Relaxed structures: CaRhSi

In CaRhSi, every Ca atom was replaced by Sr, Y, La or Eu. Each began in the structure of CaRhSi, and the atoms and the lattice relaxed within its symmetry.

CaRhSi (P4/nmm), relaxed in optPBE-vdW (VASP):
{"group": "P4/nmm", "origin": 2, "cell": {"a": 4.146, "c": 6.906}, "sites": [["Ca", "2c", 0.25, 0.25, 0.6672], ["Rh", "2a", 0.25, 0.75, 0], ["Si", "2c", 0.25, 0.25, 0.1886]]}

CaRhSi (P4/nmm), relaxed in BLYP (SIESTA):
{"group": "P4/nmm", "origin": 2, "cell": {"a": 4.233, "c": 6.929}, "sites": [["Ca", "2c", 0.25, 0.25, 0.6711], ["Rh", "2a", 0.25, 0.75, 0], ["Si", "2c", 0.25, 0.25, 0.1907]]}

SrRhSi (P4/nmm), relaxed in optPBE-vdW (VASP):
{"group": "P4/nmm", "origin": 2, "cell": {"a": 4.119, "c": 8.637}, "sites": [["Rh", "2a", 0.25, 0.75, 0], ["Si", "2c", 0.25, 0.25, 0.1443], ["Sr", "2c", 0.25, 0.25, 0.6882]]}

SrRhSi (P4/nmm), relaxed in HSE06 (our DFT code):
{"group": "P4/nmm", "origin": 2, "cell": {"a": 4.067, "c": 8.857}, "sites": [["Rh", "2a", 0.25, 0.75, 0], ["Si", "2c", 0.25, 0.25, 0.1354], ["Sr", "2c", 0.25, 0.25, 0.694]]}

YRhSi (P4/nmm), relaxed in optPBE-vdW (VASP):
{"group": "P4/nmm", "origin": 2, "cell": {"a": 4.087, "c": 6.825}, "sites": [["Rh", "2a", 0.25, 0.75, 0], ["Si", "2c", 0.25, 0.25, 0.2064], ["Y", "2c", 0.25, 0.25, 0.6703]]}

YRhSi (P4/nmm), relaxed in HSE06 (our DFT code):
{"group": "P4/nmm", "origin": 2, "cell": {"a": 4.024, "c": 6.949}, "sites": [["Rh", "2a", 0.25, 0.75, 0], ["Si", "2c", 0.25, 0.25, 0.1982], ["Y", "2c", 0.25, 0.25, 0.6763]]}

LaRhSi (P4/nmm), relaxed in optPBE-vdW (VASP):
{"group": "P4/nmm", "origin": 2, "cell": {"a": 4.153, "c": 7.432}, "sites": [["La", "2c", 0.25, 0.25, 0.6737], ["Rh", "2a", 0.25, 0.75, 0], ["Si", "2c", 0.25, 0.25, 0.1799]]}

LaRhSi (P4/nmm), relaxed in HSE06 (our DFT code) (doubtful: it relaxed to a cell whose proportions differ from the given one's by over 8%):
{"group": "P4/nmm", "origin": 2, "cell": {"a": 4.048, "c": 8.073}, "sites": [["La", "2c", 0.25, 0.25, 0.6925], ["Rh", "2a", 0.25, 0.75, 0], ["Si", "2c", 0.25, 0.25, 0.1613]]}

LaRhSi (P4/nmm), relaxed in BLYP (SIESTA):
{"group": "P4/nmm", "origin": 2, "cell": {"a": 4.246, "c": 7.628}, "sites": [["La", "2c", 0.25, 0.25, 0.6833], ["Rh", "2a", 0.25, 0.75, 0], ["Si", "2c", 0.25, 0.25, 0.1779]]}

EuRhSi (P4/nmm), spin-polarized, relaxed in optPBE-vdW (VASP):
{"group": "P4/nmm", "origin": 2, "cell": {"a": 4.132, "c": 7.245}, "sites": [["Eu", "2c", 0.25, 0.25, 0.6625], ["Rh", "2a", 0.25, 0.75, 0], ["Si", "2c", 0.25, 0.25, 0.1801]]}

EuRhSi (P4/nmm), spin-polarized, relaxed in r2SCAN (our DFT code):
{"group": "P4/nmm", "origin": 2, "cell": {"a": 4.086, "c": 7.417}, "sites": [["Eu", "2c", 0.25, 0.25, 0.6629], ["Rh", "2a", 0.25, 0.75, 0], ["Si", "2c", 0.25, 0.25, 0.1704]]}

EuRhSi (P4/nmm), spin-polarized, relaxed in HSE06 (our DFT code) (doubtful: it relaxed to a cell whose proportions differ from the given one's by over 8%):
{"group": "P4/nmm", "origin": 2, "cell": {"a": 4.062, "c": 8.218}, "sites": [["Eu", "2c", 0.25, 0.25, 0.6833], ["Rh", "2a", 0.25, 0.75, 0], ["Si", "2c", 0.25, 0.25, 0.149]]}

LaRhSi (P4/nmm), held on the lattice of CaRhSi, relaxed in PBEsol (our DFT code):
{"group": "P4/nmm", "origin": 2, "cell": {"a": 4.075, "c": 6.91}, "sites": [["La", "2c", 0.25, 0.25, 0.6605], ["Rh", "2a", 0.25, 0.75, 0], ["Si", "2c", 0.25, 0.25, 0.1873]]}

LaRhSi (P4/nmm), held on the lattice of CaRhSi, relaxed in optPBE-vdW (VASP):
{"group": "P4/nmm", "origin": 2, "cell": {"a": 4.146, "c": 6.907}, "sites": [["La", "2c", 0.25, 0.25, 0.6606], ["Rh", "2a", 0.25, 0.75, 0], ["Si", "2c", 0.25, 0.25, 0.189]]}

LaRhSi (P4/nmm), held on the lattice of CaRhSi, relaxed in r2SCAN (our DFT code):
{"group": "P4/nmm", "origin": 2, "cell": {"a": 4.11, "c": 6.939}, "sites": [["La", "2c", 0.25, 0.25, 0.6626], ["Rh", "2a", 0.25, 0.75, 0], ["Si", "2c", 0.25, 0.25, 0.1851]]}

LaRhSi (P4/nmm), held on the lattice of CaRhSi, relaxed in HSE06 (our DFT code):
{"group": "P4/nmm", "origin": 2, "cell": {"a": 4.091, "c": 7.02}, "sites": [["La", "2c", 0.25, 0.25, 0.6678], ["Rh", "2a", 0.25, 0.75, 0], ["Si", "2c", 0.25, 0.25, 0.1845]]}
